Computed properties of Nb5CrGa2 (P-4m2)

Nb5CrGa2 was modelled from V3Ga (Pm-3n) by replacing V by Cr, then replacing 83.3% of the Cr by Nb in an ordered pattern.

How was it computed?
The geometry is from PBEsol (VASP, 500 eV cutoff) under symmetry constraints. Values from the machine-learned potential PET-OMat-S follow a separate relaxation.

Computing times, on virtual CPUs of a shared server
Method | k-points | One run
PBEsol (VASP) | 8×8×8 | 3.1 min on 16 CPUs
PET-OMat-S | n/a | under 1 s on 1 CPU
One run is the wall time to compute the 8-atom cell from scratch, at fixed geometry with those k-points, plus any analysis of its bands, orbitals and charges, which differs between methods.

The density of states is a broadened average over interpolated bands, and can be 20% or more from the value at the Fermi level itself. The spins were started parallel, and another order may lie lower.

Where are the atoms?
The crystal is tetragonal (P-4m2). Its primitive cell in JSON:
{"lattice_angstrom": [[5.0553, 0.0, 0.0], [0.0, 5.0169, 0.0], [0.0, 0.0, 5.0553]], "species": ["Nb", "Nb", "Nb", "Nb", "Nb", "Cr", "Ga", "Ga"], "fractional": [[0.5, 0.25, 0.0], [0.2517, 0.9963, 0.5], [0.7483, 0.9963, 0.5], [0.0, 0.5037, 0.2483], [0.0, 0.5037, 0.7517], [0.5, 0.75, 0.0], [0.5, 0.4997, 0.5], [0.0, 0.0003, 0.0]]}

What does the calculation predict?
Property | PBEsol | PET-OMat-S
Formation energy (eV/atom) | −0.145 | −0.103
Spin moment per atom (μB) | 0.20 | n/a
Volume per atom (Å³) | 16.03 | 16.68
Bulk modulus (GPa) | n/a | 142
Density of states within 0.4 eV of E_F (states/eV per atom) | 1.12 | n/a

It has no band gap in PBEsol, and the states at the Fermi level are mainly Nb d and Cr d.

What is known of its stability?
At 0 K, PET-OMat-S finds no imaginary vibration in a supercell of 64 atoms. Its PBEsol energy of mixing from Cr3Ga and Nb3Ga in the Pm-3n structure is +47 meV/atom.